Relaxed structures: TiTa2Ru3

In TiTa2Ru3, every Ta atom was replaced by Al or Nb. Each began in the structure of TiTa2Ru3, and the atoms and the lattice relaxed within its symmetry.

TiTa2Ru3 (P4/mmm), relaxed in r2SCAN (VASP):
{"group": "P4/mmm", "cell": {"a": 3.07, "c": 9.75}, "sites": [["Ru", "1b", 0, 0, 0.5], ["Ru", "2g", 0, 0, 0.1577], ["Ta", "2h", 0.5, 0.5, 0.3275], ["Ti", "1c", 0.5, 0.5, 0]]}
